Relaxed structures from a DFT study of interstitial B in Dy2O3 (Ia-3)

They can include metastable forms and reference structures, such as a clean host or a free molecule. Learned potentials proposed many of the starting structures, and made any amorphous part.

A periodic cell (BDy32O48, charge +1), relaxed in HSE06:
81
Lattice="0 0 -10.5989 0 10.5989 0 10.5989 0 0" pbc="T T T"
Dy 2.691 3.011 -10.591
Dy 0.005 5.344 -10.58
Dy 7.904 2.283 -10.539
Dy 10.595 10.54 -10.53
O 3.804 1.379 -9.551
O 1.463 6.728 -9.616
O 6.805 3.929 -9.536
O 9.095 9.215 -9.524
O 1.041 3.811 -9.298
O 9.572 1.505 -9.2
O 3.981 4.272 -9.168
O 6.364 6.8 -9.246
O 4.259 9.113 -9.235
O 6.653 1.037 -9.081
O 9.231 6.352 -9.093
O 1.379 9.545 -9.062
Dy 5.283 2.661 -8.291
Dy 0.001 7.938 -8.277
Dy 2.435 5.409 -8.075
Dy 2.996 0.015 -7.938
Dy 7.627 5.306 -7.948
Dy 8.275 10.597 -7.937
Dy 0.061 2.684 -7.589
Dy 5.339 7.98 -7.626
O 9.252 4.256 -6.758
O 3.984 6.398 -6.804
O 6.68 9.565 -6.751
O 1.38 1.043 -6.743
O 4.259 1.522 -6.665
O 6.333 3.808 -6.682
O 1.106 6.821 -6.69
O 9.539 9.072 -6.658
O 1.767 4.026 -6.644
O 6.817 6.672 -6.357
O 3.814 9.244 -6.357
O 9.091 1.345 -6.348
Dy 2.647 2.438 -5.373
Dy 7.88 2.942 -5.37
Dy 0.162 5.265 -5.399
Dy 10.568 10.519 -5.36
Dy 5.264 0.002 -5.281
Dy 5.318 5.329 -5.302
Dy 2.69 7.637 -5.302
Dy 7.944 8.249 -5.274
B 0.187 2.846 -4.476
O 6.764 1.363 -4.262
O 3.833 3.965 -4.261
O 9.16 6.562 -4.281
O 1.512 9.286 -4.252
O 0.696 1.677 -3.889
O 9.648 3.399 -3.866
O 4.275 6.812 -3.927
O 6.344 9.103 -3.919
O 3.829 1.108 -3.814
O 6.738 4.233 -3.831
O 1.403 6.359 -3.832
O 9.232 9.52 -3.801
Dy 5.294 2.656 -3.005
Dy 0.015 7.924 -3
Dy 2.994 5.311 -2.651
Dy 7.612 -0.001 -2.649
Dy 8.287 5.309 -2.64
Dy 2.324 10.582 -2.617
Dy 5.305 7.956 -2.309
Dy 10.559 2.611 -1.912
O 1.379 4.278 -1.475
O 6.709 6.348 -1.548
O 3.917 9.579 -1.528
O 9.188 0.976 -1.38
O 6.333 1.501 -1.375
O 4.273 3.817 -1.395
O 9.545 6.806 -1.389
O 1.046 9.094 -1.37
O 1.522 1.336 -1.002
O 9.054 3.946 -1.003
O 3.825 6.681 -1.036
O 6.79 9.233 -1.043
Dy 5.295 0.007 0
Dy 5.349 5.298 -0.035
Dy 7.956 7.625 -0.005
Dy 2.661 8.303 -0.008

A periodic cell (BDy32O48, net moment 1 μB), relaxed in HSE06:
81
Lattice="0 0 -10.5989 0 10.5989 0 10.5989 0 0" pbc="T T T"
Dy 2.605 2.96 -10.566
Dy 5.241 5.332 -10.594
Dy 2.636 8.29 -10.59
Dy 10.553 0.192 -10.479
O 3.892 1.388 -9.618
O 6.731 3.979 -9.575
O 9.113 9.241 -9.568
O 1.456 6.729 -9.531
O 9.258 1.766 -9.317
O 1.009 3.868 -9.25
O 6.339 6.8 -9.227
O 4.29 9.061 -9.249
O 6.626 1.031 -9.111
O 3.891 4.262 -9.099
O 9.202 6.341 -9.105
O 1.415 9.595 -8.711
Dy 5.318 2.68 -8.319
Dy 10.519 7.914 -8.231
B 0.832 0.223 -8.134
Dy 3.312 0.008 -7.967
Dy 8.336 0.042 -7.972
Dy 7.604 5.283 -7.954
Dy 2.272 5.292 -7.949
Dy 10.57 2.568 -7.744
Dy 5.331 7.92 -7.585
O 1.429 0.643 -6.848
O 9.221 4.249 -6.818
O 3.907 6.335 -6.799
O 6.686 9.559 -6.799
O 4.289 1.527 -6.655
O 6.337 3.8 -6.679
O 1.024 6.76 -6.655
O 9.487 9.017 -6.604
O 1.479 3.822 -6.396
O 9.12 1.374 -6.312
O 6.782 6.638 -6.332
O 3.884 9.201 -6.301
Dy 2.647 2.28 -5.296
Dy 7.95 2.992 -5.316
Dy 5.266 5.274 -5.312
Dy 10.597 5.25 -5.309
Dy 2.634 7.616 -5.302
Dy 7.919 8.245 -5.273
Dy 10.52 10.535 -5.254
Dy 5.345 10.592 -5.268
O 3.743 3.896 -4.276
O 9.124 6.656 -4.253
O 6.811 1.374 -4.245
O 1.477 9.207 -4.211
O 1.015 1.486 -3.98
O 9.525 3.804 -3.939
O 4.238 6.777 -3.933
O 6.334 9.101 -3.91
O 3.908 1.028 -3.805
O 6.635 4.251 -3.808
O 1.364 6.331 -3.801
O 9.217 9.511 -3.761
Dy 5.266 2.645 -3.001
Dy 0.008 7.937 -2.941
Dy 8.252 5.319 -2.672
Dy 7.622 -0.001 -2.64
Dy 2.968 5.286 -2.648
Dy 2.278 10.593 -2.627
Dy 10.579 2.668 -2.335
Dy 5.271 7.947 -2.321
O 9.209 1.093 -1.498
O 1.353 4.261 -1.497
O 6.628 6.349 -1.5
O 3.902 9.54 -1.499
O 6.28 1.457 -1.431
O 4.235 3.805 -1.369
O 9.516 6.807 -1.373
O 1.012 9.148 -1.258
O 1.474 1.401 -1.094
O 9.081 3.975 -1.092
O 6.8 9.214 -1.072
O 3.731 6.698 -1.041
Dy 7.825 2.413 -0.105
Dy 10.577 5.32 -0.018
Dy 7.937 7.621 -0.001
Dy 5.335 10.587 -0.04

A periodic cell (BDy32O48, charge -1), relaxed in HSE06:
81
Lattice="0 0 -10.5989 0 10.5989 0 10.5989 0 0" pbc="T T T"
Dy 10.526 0.102 -10.553
Dy 2.637 2.979 -10.592
Dy 5.248 5.336 -10.579
Dy 10.59 5.344 -10.584
Dy 7.954 7.599 -10.581
O 3.859 1.382 -9.583
O 6.757 3.964 -9.569
O 9.095 9.228 -9.613
O 1.485 6.772 -9.521
O 9.413 1.667 -9.317
O 1.024 3.825 -9.245
O 6.343 6.79 -9.216
O 4.307 9.044 -9.231
O 6.673 1.041 -9.103
O 3.899 4.26 -9.096
O 9.217 6.336 -9.089
O 1.499 9.937 -9.141
Dy 5.312 2.655 -8.311
Dy 0.018 8.087 -8.17
Dy 2.256 5.303 -7.952
Dy 7.613 5.301 -7.949
Dy 3.27 10.523 -7.874
Dy 8.359 10.572 -7.938
B 0.834 10.387 -7.791
Dy 10.525 2.63 -7.669
Dy 5.34 7.912 -7.57
O 1.463 1.067 -7.158
O 9.204 4.242 -6.793
O 3.891 6.332 -6.812
O 6.653 9.565 -6.786
O 6.332 3.789 -6.671
O 0.997 6.718 -6.666
O 4.312 1.515 -6.639
O 9.292 8.849 -6.598
O 1.461 3.88 -6.359
O 9.095 1.361 -6.312
O 6.751 6.611 -6.32
O 3.946 9.183 -6.242
Dy 10.597 10.401 -5.467
Dy 2.582 7.648 -5.359
Dy 5.359 0.012 -5.254
Dy 2.637 2.299 -5.33
Dy 7.939 2.979 -5.298
Dy 5.237 5.268 -5.311
Dy 10.575 5.279 -5.297
Dy 7.852 8.203 -5.211
O 3.733 3.902 -4.262
O 6.809 1.388 -4.211
O 9.08 6.629 -4.213
O 1.486 9.199 -4.192
O 1.022 1.464 -4.04
O 9.513 3.797 -3.927
O 4.234 6.795 -3.937
O 6.301 9.13 -3.867
O 3.902 1.05 -3.802
O 6.621 4.253 -3.796
O 1.349 6.343 -3.81
O 9.216 9.509 -3.812
Dy 5.263 2.645 -2.985
Dy 10.58 7.949 -2.965
Dy 2.26 0.013 -2.663
Dy 2.961 5.318 -2.659
Dy 8.253 5.29 -2.637
Dy 7.634 10.592 -2.647
Dy 10.596 2.656 -2.355
Dy 5.257 7.959 -2.3
O 9.212 1.092 -1.532
O 1.36 4.27 -1.505
O 6.625 6.345 -1.494
O 3.9 9.577 -1.494
O 6.303 1.48 -1.396
O 4.24 3.824 -1.368
O 9.525 6.795 -1.367
O 0.99 9.134 -1.32
O 1.471 1.408 -1.084
O 9.108 3.954 -1.058
O 6.8 9.216 -1.052
O 3.736 6.707 -1.033
Dy 7.882 2.372 -0.054
Dy 2.631 8.35 -0.001
Dy 5.331 10.596 -0.007

A periodic cell (BDy32O48, charge +2, net moment 1 μB), relaxed in HSE06:
81
Lattice="0 0 -10.5989 0 10.5989 0 10.5989 0 0" pbc="T T T"
Dy 5.316 0.009 -10.598
Dy 7.899 2.289 -10.555
Dy 2.691 3.016 -10.594
Dy 0.01 5.339 -10.552
Dy 7.952 7.642 -10.592
Dy 0.014 10.553 -10.554
O 3.807 1.384 -9.578
O 6.792 3.933 -9.571
O 1.524 6.686 -9.582
O 9.112 9.23 -9.526
O 6.354 6.802 -9.263
O 9.573 1.503 -9.211
O 3.965 4.324 -9.223
O 4.277 9.104 -9.25
O 6.671 1.044 -9.084
O 1.085 3.85 -9.149
O 9.239 6.365 -9.085
O 1.393 9.541 -9.09
Dy 5.254 2.693 -8.304
Dy 0.025 7.948 -8.308
Dy 7.603 5.307 -7.981
Dy 2.471 5.356 -8.042
Dy 3.024 10.589 -7.97
Dy 8.279 10.595 -7.943
Dy 0.006 2.627 -7.642
Dy 5.338 7.965 -7.635
O 1.433 1.071 -6.78
O 9.223 4.26 -6.811
O 3.966 6.4 -6.812
O 6.703 9.545 -6.776
O 4.399 1.388 -6.719
O 6.347 3.798 -6.697
O 1.107 6.739 -6.719
O 9.588 9.053 -6.657
O 6.826 6.666 -6.357
O 3.814 9.216 -6.357
O 9.147 1.359 -6.333
O 0.959 3.572 -5.562
Dy 2.891 2.349 -5.46
Dy 7.865 2.943 -5.384
Dy 10.474 5.553 -5.409
Dy 0.019 10.511 -5.376
Dy 5.292 5.298 -5.335
Dy 2.682 7.626 -5.3
Dy 7.926 8.287 -5.285
Dy 5.311 10.541 -5.285
B 0.275 2.932 -4.569
O 6.788 1.354 -4.267
O 3.84 3.94 -4.244
O 9.051 6.655 -4.198
O 1.535 9.296 -4.235
O 0.79 1.781 -4.01
O 9.766 3.549 -4.005
O 3.878 1.086 -3.856
O 4.245 6.795 -3.942
O 6.369 9.085 -3.911
O 6.766 4.221 -3.832
O 1.321 6.373 -3.847
O 9.263 9.564 -3.815
Dy 5.319 2.656 -2.993
Dy 0.011 7.976 -2.949
Dy 2.958 5.301 -2.671
Dy 8.257 5.33 -2.591
Dy 2.369 10.594 -2.615
Dy 7.626 10.598 -2.649
Dy 5.301 7.951 -2.324
Dy 10.56 2.625 -2.001
O 6.706 6.368 -1.542
O 3.932 9.579 -1.53
O 9.211 0.999 -1.411
O 6.348 1.5 -1.378
O 4.251 3.81 -1.411
O 1.361 4.268 -1.443
O 1.075 9.116 -1.365
O 9.564 6.808 -1.35
O 3.809 6.675 -1.081
O 6.797 9.235 -1.051
O 1.507 1.365 -1.048
O 9.078 3.938 -1.024
Dy 5.336 5.306 -0.067
Dy 2.686 8.286 -0.01

A periodic cell (BDy32O48, charge +3), relaxed in DD-RSH-CAM:
81
Lattice="0 0 -10.5989 0 10.5989 0 10.5989 0 0" pbc="T T T"
Dy 7.915 2.288 -10.587
Dy 2.691 3.003 -10.574
Dy 10.593 5.329 -10.555
Dy 7.942 7.634 -10.581
Dy 0.004 10.56 -10.571
O 3.823 1.376 -9.571
O 6.799 3.927 -9.585
O 1.529 6.693 -9.579
O 9.11 9.229 -9.533
O 9.561 1.5 -9.229
O 6.338 6.793 -9.25
O 4.27 9.094 -9.243
O 6.692 1.036 -9.108
O 1.121 3.854 -9.075
O 3.957 4.272 -9.125
O 9.239 6.36 -9.078
O 1.387 9.546 -9.1
Dy 5.327 2.65 -8.33
Dy 0.007 7.967 -8.316
Dy 2.406 5.434 -8.083
Dy 7.593 5.303 -7.983
Dy 3.015 10.589 -7.979
Dy 8.276 10.582 -7.954
Dy 10.553 2.608 -7.645
Dy 5.321 7.951 -7.624
O 1.428 1.098 -6.791
O 9.21 4.252 -6.805
O 3.951 6.345 -6.779
O 6.688 9.545 -6.789
O 4.346 1.461 -6.713
O 6.327 3.802 -6.687
O 1.102 6.749 -6.724
O 9.584 9.058 -6.662
O 6.834 6.676 -6.358
O 3.806 9.222 -6.36
O 9.13 1.352 -6.338
O 1.03 3.613 -5.644
Dy 2.877 2.251 -5.354
Dy 7.868 2.944 -5.381
Dy 10.445 5.569 -5.413
Dy 0.01 10.515 -5.378
Dy 5.349 5.336 -5.288
Dy 2.68 7.624 -5.288
Dy 7.926 8.303 -5.289
Dy 5.321 10.545 -5.302
B 0.347 2.99 -4.641
O 6.777 1.357 -4.269
O 3.841 3.933 -4.315
O 9.037 6.668 -4.185
O 1.528 9.304 -4.23
O 0.852 1.843 -4.072
O 9.842 3.584 -4.076
O 1.312 6.373 -3.853
O 4.243 6.79 -3.926
O 6.353 9.093 -3.924
O 3.879 1.063 -3.823
O 6.784 4.216 -3.814
O 9.259 9.568 -3.823
Dy 5.33 2.657 -2.985
Dy 0.004 7.979 -2.948
Dy 2.954 5.295 -2.677
Dy 7.619 10.593 -2.655
Dy 8.252 5.345 -2.57
Dy 2.371 10.561 -2.585
Dy 5.303 7.944 -2.318
Dy 10.579 2.631 -2.051
O 6.69 6.352 -1.512
O 3.938 9.561 -1.516
O 9.221 1.016 -1.448
O 6.348 1.493 -1.386
O 4.236 3.805 -1.406
O 1.367 4.26 -1.419
O 1.07 9.113 -1.363
O 9.567 6.803 -1.336
O 1.505 1.372 -1.061
O 3.796 6.664 -1.077
O 6.802 9.222 -1.059
O 9.102 3.932 -1.047
Dy 5.307 5.302 -0.038
Dy 2.685 8.295 -0.018
Dy 5.324 10.59 -0.002

A periodic cell (BDy32O48, charge +1), relaxed in DD-RSH-CAM:
81
Lattice="0 0 -10.5989 0 10.5989 0 10.5989 0 0" pbc="T T T"
Dy 2.696 3.013 -10.593
Dy 0.004 5.345 -10.577
Dy 7.901 2.283 -10.537
Dy 10.593 10.535 -10.53
O 1.462 6.728 -9.612
O 3.803 1.381 -9.547
O 6.806 3.929 -9.534
O 9.092 9.214 -9.519
O 1.044 3.811 -9.298
O 9.571 1.504 -9.202
O 3.978 4.27 -9.168
O 6.365 6.801 -9.245
O 4.259 9.116 -9.235
O 6.654 1.039 -9.081
O 9.229 6.354 -9.095
O 1.379 9.544 -9.064
Dy 5.283 2.663 -8.29
Dy 0.001 7.937 -8.277
Dy 2.43 5.408 -8.072
Dy 2.997 0.011 -7.936
Dy 7.626 5.307 -7.947
Dy 8.275 10.598 -7.933
Dy 0.061 2.684 -7.596
Dy 5.334 7.979 -7.624
O 9.249 4.255 -6.753
O 3.98 6.399 -6.804
O 6.681 9.561 -6.753
O 1.383 1.044 -6.738
O 4.261 1.517 -6.669
O 6.333 3.811 -6.684
O 1.106 6.825 -6.692
O 9.535 9.072 -6.661
O 1.761 4.024 -6.645
O 6.815 6.674 -6.358
O 3.815 9.242 -6.357
O 9.101 1.351 -6.348
Dy 2.654 2.438 -5.373
Dy 7.877 2.938 -5.374
Dy 0.164 5.274 -5.4
Dy 10.567 10.516 -5.363
Dy 5.267 0 -5.284
Dy 5.314 5.328 -5.305
Dy 2.687 7.635 -5.306
Dy 7.945 8.249 -5.276
B 0.19 2.844 -4.472
O 6.763 1.363 -4.258
O 3.836 3.964 -4.258
O 9.161 6.56 -4.28
O 1.511 9.287 -4.248
O 0.7 1.683 -3.892
O 9.661 3.405 -3.872
O 4.27 6.811 -3.925
O 6.347 9.104 -3.919
O 3.824 1.107 -3.819
O 6.743 4.229 -3.834
O 1.406 6.363 -3.828
O 9.232 9.517 -3.8
Dy 5.293 2.655 -3.006
Dy 0.014 7.924 -3
Dy 2.994 5.308 -2.649
Dy 8.289 5.306 -2.642
Dy 2.322 10.588 -2.614
Dy 7.612 10.597 -2.649
Dy 5.307 7.956 -2.311
Dy 10.559 2.611 -1.91
O 1.376 4.274 -1.472
O 6.708 6.348 -1.546
O 3.916 9.576 -1.527
O 9.187 0.978 -1.377
O 6.335 1.502 -1.376
O 4.274 3.818 -1.396
O 9.545 6.801 -1.391
O 1.048 9.096 -1.371
O 1.516 1.338 -1.001
O 9.056 3.942 -1.009
O 3.826 6.683 -1.037
O 6.787 9.233 -1.043
Dy 5.293 0.01 -0.002
Dy 5.349 5.298 -0.033
Dy 7.956 7.624 -0.007
Dy 2.663 8.304 -0.005

A periodic cell (BDy32O48, net moment 1 μB), relaxed in DD-RSH-CAM:
81
Lattice="0 0 -10.5989 0 10.5989 0 10.5989 0 0" pbc="T T T"
Dy 2.606 2.958 -10.565
Dy 5.242 5.332 -10.594
Dy 2.637 8.29 -10.588
Dy 10.549 0.186 -10.489
O 3.897 1.388 -9.614
O 6.73 3.977 -9.573
O 9.114 9.238 -9.566
O 1.454 6.73 -9.53
O 9.26 1.759 -9.315
O 1.012 3.871 -9.248
O 6.34 6.798 -9.227
O 4.289 9.064 -9.248
O 6.626 1.034 -9.113
O 3.89 4.26 -9.1
O 9.201 6.344 -9.107
O 1.414 9.597 -8.713
Dy 5.319 2.68 -8.318
Dy 10.521 7.915 -8.23
B 0.831 0.224 -8.135
Dy 3.312 0.007 -7.965
Dy 8.332 0.041 -7.971
Dy 7.604 5.284 -7.955
Dy 2.272 5.292 -7.949
Dy 10.566 2.578 -7.742
Dy 5.331 7.918 -7.586
O 1.428 0.644 -6.851
O 9.217 4.251 -6.813
O 3.906 6.336 -6.797
O 6.686 9.557 -6.797
O 4.288 1.524 -6.656
O 6.339 3.803 -6.679
O 1.026 6.759 -6.656
O 9.484 9.02 -6.607
O 1.478 3.822 -6.396
O 9.122 1.375 -6.314
O 6.78 6.639 -6.334
O 3.887 9.199 -6.303
Dy 2.647 2.279 -5.298
Dy 7.95 2.992 -5.315
Dy 5.266 5.274 -5.311
Dy 10.596 5.252 -5.308
Dy 2.634 7.617 -5.303
Dy 7.92 8.246 -5.274
Dy 10.522 10.535 -5.255
Dy 5.345 10.591 -5.267
O 3.745 3.894 -4.273
O 9.123 6.657 -4.25
O 6.809 1.376 -4.242
O 1.475 9.206 -4.208
O 1.018 1.484 -3.98
O 9.523 3.806 -3.937
O 4.235 6.776 -3.932
O 6.337 9.101 -3.909
O 3.907 1.032 -3.806
O 6.636 4.249 -3.81
O 1.365 6.333 -3.802
O 9.215 9.511 -3.765
Dy 5.266 2.645 -3
Dy 0.006 7.937 -2.942
Dy 8.253 5.318 -2.671
Dy 2.968 5.286 -2.647
Dy 2.279 10.593 -2.628
Dy 7.622 10.597 -2.641
Dy 10.579 2.668 -2.335
Dy 5.271 7.947 -2.321
O 9.206 1.096 -1.499
O 1.355 4.259 -1.495
O 6.63 6.35 -1.499
O 3.901 9.539 -1.497
O 6.286 1.457 -1.431
O 4.234 3.806 -1.37
O 9.514 6.804 -1.375
O 1.018 9.147 -1.261
O 1.471 1.401 -1.098
O 9.081 3.972 -1.094
O 6.798 9.212 -1.074
O 3.733 6.7 -1.042
Dy 7.829 2.411 -0.1
Dy 10.576 5.319 -0.017
Dy 7.937 7.621 -0.002
Dy 5.336 10.588 -0.041

A periodic cell (BDy32O48, charge -1), relaxed in DD-RSH-CAM:
81
Lattice="0 0 -10.5989 0 10.5989 0 10.5989 0 0" pbc="T T T"
Dy 10.528 0.102 -10.553
Dy 2.637 2.977 -10.592
Dy 5.247 5.337 -10.579
Dy 10.589 5.341 -10.584
Dy 7.953 7.601 -10.583
Dy 2.631 8.349 -10.597
O 3.865 1.383 -9.581
O 6.755 3.964 -9.568
O 9.095 9.225 -9.613
O 1.482 6.772 -9.52
O 9.41 1.665 -9.316
O 1.027 3.826 -9.244
O 6.346 6.788 -9.216
O 4.305 9.046 -9.231
O 6.673 1.044 -9.106
O 3.898 4.257 -9.098
O 9.216 6.338 -9.092
O 1.499 9.94 -9.136
Dy 5.314 2.658 -8.31
Dy 0.013 8.079 -8.171
Dy 2.257 5.302 -7.952
Dy 7.614 5.3 -7.949
Dy 3.275 10.525 -7.876
Dy 8.355 10.571 -7.938
B 0.837 10.388 -7.79
Dy 10.525 2.628 -7.669
Dy 5.341 7.911 -7.572
O 1.464 1.065 -7.16
O 9.203 4.239 -6.792
O 3.89 6.336 -6.812
O 6.653 9.563 -6.784
O 6.334 3.793 -6.672
O 0.998 6.712 -6.669
O 4.31 1.513 -6.639
O 9.287 8.851 -6.598
O 1.458 3.877 -6.362
O 9.094 1.364 -6.313
O 6.748 6.612 -6.322
O 3.954 9.183 -6.244
Dy 10.594 10.404 -5.46
Dy 2.58 7.654 -5.363
Dy 5.36 0.012 -5.253
Dy 2.637 2.299 -5.331
Dy 7.939 2.978 -5.298
Dy 5.236 5.27 -5.311
Dy 10.574 5.279 -5.297
Dy 7.854 8.202 -5.213
O 3.735 3.901 -4.26
O 6.806 1.39 -4.207
O 9.082 6.63 -4.21
O 1.483 9.199 -4.185
O 1.025 1.461 -4.04
O 9.51 3.8 -3.926
O 4.23 6.794 -3.938
O 6.307 9.132 -3.867
O 3.901 1.052 -3.805
O 6.621 4.252 -3.798
O 1.349 6.346 -3.812
O 9.215 9.506 -3.812
Dy 5.262 2.646 -2.984
Dy 10.58 7.948 -2.963
Dy 2.263 0.012 -2.661
Dy 2.958 5.318 -2.66
Dy 8.252 5.291 -2.638
Dy 7.636 10.593 -2.647
Dy 10.595 2.655 -2.357
Dy 5.257 7.959 -2.304
O 9.211 1.094 -1.528
O 1.36 4.267 -1.503
O 6.625 6.347 -1.493
O 3.9 9.574 -1.491
O 6.307 1.479 -1.397
O 4.236 3.826 -1.37
O 9.522 6.791 -1.368
O 0.994 9.136 -1.317
O 1.468 1.409 -1.087
O 9.109 3.953 -1.062
O 6.797 9.215 -1.056
O 3.737 6.709 -1.036
Dy 7.883 2.373 -0.053
Dy 5.332 10.596 -0.009

A periodic cell (BDy32O48, charge +2, net moment 1 μB), relaxed in DD-RSH-CAM:
81
Lattice="0 0 -10.5989 0 10.5989 0 10.5989 0 0" pbc="T T T"
Dy 5.317 0.01 -10.597
Dy 7.9 2.29 -10.555
Dy 2.689 3.02 -10.593
Dy 0.01 5.338 -10.551
Dy 7.953 7.641 -10.591
Dy 0.012 10.554 -10.558
O 3.805 1.386 -9.576
O 6.79 3.934 -9.573
O 1.523 6.691 -9.582
O 9.111 9.231 -9.522
O 6.355 6.802 -9.261
O 4.275 9.105 -9.25
O 9.569 1.499 -9.215
O 3.965 4.324 -9.221
O 6.673 1.048 -9.083
O 1.087 3.851 -9.144
O 9.238 6.367 -9.084
O 1.393 9.542 -9.092
Dy 5.26 2.692 -8.304
Dy 0.027 7.949 -8.311
Dy 2.471 5.371 -8.052
Dy 7.601 5.305 -7.984
Dy 3.028 10.589 -7.969
Dy 8.277 10.595 -7.939
Dy 10.597 2.623 -7.642
Dy 5.333 7.964 -7.634
O 1.432 1.073 -6.777
O 9.225 4.258 -6.806
O 3.964 6.403 -6.807
O 6.7 9.541 -6.775
O 4.392 1.393 -6.717
O 6.354 3.802 -6.698
O 1.106 6.732 -6.717
O 9.585 9.051 -6.658
O 6.827 6.666 -6.36
O 3.811 9.218 -6.359
O 9.151 1.359 -6.33
O 0.941 3.556 -5.568
Dy 2.887 2.337 -5.443
Dy 7.866 2.938 -5.388
Dy 10.471 5.549 -5.403
Dy 0.019 10.512 -5.377
Dy 5.298 5.3 -5.329
Dy 2.684 7.625 -5.3
Dy 7.926 8.29 -5.285
Dy 5.308 10.545 -5.287
B 0.276 2.933 -4.579
O 6.788 1.353 -4.263
O 3.842 3.936 -4.239
O 9.056 6.657 -4.194
O 1.533 9.295 -4.231
O 0.793 1.797 -4.023
O 9.782 3.546 -4.016
O 4.246 6.793 -3.941
O 6.37 9.09 -3.913
O 3.878 1.081 -3.847
O 6.774 4.219 -3.83
O 1.323 6.375 -3.848
O 9.262 9.561 -3.816
Dy 5.321 2.655 -2.995
Dy 0.013 7.978 -2.947
Dy 2.961 5.3 -2.672
Dy 8.256 5.334 -2.589
Dy 2.371 10.587 -2.609
Dy 7.624 10.595 -2.648
Dy 5.302 7.952 -2.327
Dy 10.562 2.624 -2.007
O 6.706 6.371 -1.538
O 3.935 9.576 -1.525
O 9.211 1.005 -1.417
O 6.352 1.5 -1.379
O 4.25 3.808 -1.411
O 1.358 4.264 -1.445
O 9.564 6.806 -1.351
O 1.077 9.117 -1.364
O 1.506 1.367 -1.054
O 3.809 6.677 -1.086
O 6.797 9.232 -1.051
O 9.08 3.937 -1.03
Dy 5.331 5.308 -0.065
Dy 2.686 8.287 -0.01

A periodic cell (BDy32O48, charge +2, net moment 1 μB), relaxed in HSE06:
81
Lattice="0 0 -10.5989 0 10.5989 0 10.5989 0 0" pbc="T T T"
Dy 7.908 2.28 -10.592
Dy 2.699 3.012 -10.556
Dy 10.585 5.344 -10.556
Dy 2.646 8.257 -10.592
Dy 10.589 10.557 -10.551
O 3.808 1.367 -9.575
O 6.792 3.914 -9.58
O 9.074 9.209 -9.586
O 1.487 6.668 -9.528
O 6.321 6.795 -9.252
O 4.245 9.094 -9.264
O 6.633 0.974 -9.222
O 1.028 3.797 -9.213
O 9.515 1.45 -9.145
O 3.927 4.255 -9.085
O 9.206 6.356 -9.091
O 1.36 9.534 -9.084
Dy 5.343 2.608 -8.305
Dy 10.574 7.95 -8.313
Dy 7.571 5.309 -7.972
Dy 8.127 10.535 -8.05
Dy 2.999 10.593 -7.984
Dy 2.32 5.305 -7.945
Dy -0.001 2.675 -7.641
Dy 5.262 7.934 -7.635
O 1.379 1.04 -6.812
O 9.167 4.231 -6.783
O 3.897 6.354 -6.778
O 6.632 9.5 -6.812
O 4.253 1.5 -6.697
O 6.201 3.91 -6.72
O 1.009 6.847 -6.659
O 9.493 9.161 -6.721
O 6.788 6.682 -6.358
O 3.771 9.232 -6.358
O 1.454 3.942 -6.332
O 9.645 1.732 -5.575
Dy 7.708 2.956 -5.456
Dy 2.735 2.357 -5.385
Dy 10.582 5.387 -5.377
Dy 0.127 10.346 -5.41
Dy 5.29 5.356 -5.288
Dy 2.673 7.607 -5.287
Dy 7.916 8.275 -5.302
Dy 5.304 10.597 -5.332
B 10.32 2.366 -4.573
O 3.81 3.947 -4.268
O 6.759 1.36 -4.246
O 9.065 6.603 -4.237
O 1.549 9.242 -4.199
O 0.825 1.75 -4.007
O 9.796 3.511 -4.012
O 6.719 4.217 -3.853
O 4.23 6.812 -3.914
O 6.353 9.102 -3.943
O 3.831 1.077 -3.831
O 1.337 6.334 -3.814
O 9.279 9.526 -3.848
Dy 5.28 2.643 -2.996
Dy 10.587 7.92 -2.95
Dy 7.639 10.596 -2.674
Dy 2.976 5.3 -2.649
Dy 8.23 5.308 -2.613
Dy 2.341 10.567 -2.588
Dy 5.297 7.945 -2.326
Dy 0.036 2.674 -2.003
O 6.664 6.318 -1.531
O 3.894 9.53 -1.542
O 9.237 1.029 -1.443
O 6.348 1.491 -1.411
O 4.25 3.797 -1.379
O 1.388 4.3 -1.416
O 9.526 6.782 -1.366
O 1.033 9.089 -1.35
O 3.799 6.664 -1.051
O 6.789 9.221 -1.085
O 1.52 1.361 -1.024
O 9.09 3.933 -1.048
Dy 5.266 10.59 -0.067
Dy 5.281 5.29 0.001
Dy 7.913 7.61 -0.014
